Trigonal PbSnCl4 from first principles

The starting structure is that of PbF2 (Fm-3m), with half of the Pb replaced by Sn and F replaced by Cl in one ordered arrangement.

Method
Structure relaxed by PBE in the program Quantum ESPRESSO. Also run on that structure: the hybrid PBE0@PBE (GPAW). Relaxed separately: the machine-learned potential MACE-MPA-0.

Computing times, on virtual CPUs of a shared server
Method | k-points | One run
PBE (Quantum ESPRESSO) | 6×6×6 | not given
GLLB-SC (GPAW) | 6×6×6 | 3.1 min on 2 CPUs
PBE0@PBE (GPAW) | 3×3×3 | 3 min on 2 CPUs
MACE-MPA-0 | n/a | under 1 s on 1 CPU
One run is the wall time to compute the 6-atom cell from scratch, at fixed geometry with those k-points, plus any analysis of its bands, orbitals and charges, which differs between methods.

A machine-learned potential finds that this structure, once disturbed, distorts and gains at least 14 meV per atom. The PBE0@PBE k-mesh misses a band edge, which was reached by a step of 0.16 eV along the PBE bands. Spin-orbit coupling is left out of the properties listed below, though the crystal holds Pb.

Structure
The crystal is trigonal (R-3m). Its primitive cell in POSCAR format:
PbSnCl4
1.0
0 0 4.9628
-1.4336 4.0518 2.4814
-7.1574 -4.0522 -2.4814
Cl Sn Pb
4 1 1
Direct
0.1239 0.1239 0.3716
0.3739 0.3739 0.1216
0.6261 0.6261 0.8784
0.8761 0.8761 0.6284
0 0 0
0.5 0.5 0.5

Sn has 8 Cl at 3.01 to 3.03 Å; Pb has 8 Cl at 3.05 to 3.06 Å.

Properties
Property | Method and value
Band gap (eV) | PBE gives 3.00, PBE0@PBE gives 4.67
Formation energy (eV/atom) | PBE gives −1.107, MACE-MPA-0 gives −1.195
Volume per atom (Å³) | PBE gives 28.79, MACE-MPA-0 gives 28.81
Bulk modulus (GPa) | MACE-MPA-0 gives 39

In PBE the gap is indirect; the valence edge is mainly Cl p and Sn s; the conduction edge is mainly Sn p and Pb p.

Stability
At 0 K, PBE in the program VASP finds it unstable, with imaginary vibration at the zone centre (down to 32i cm⁻¹).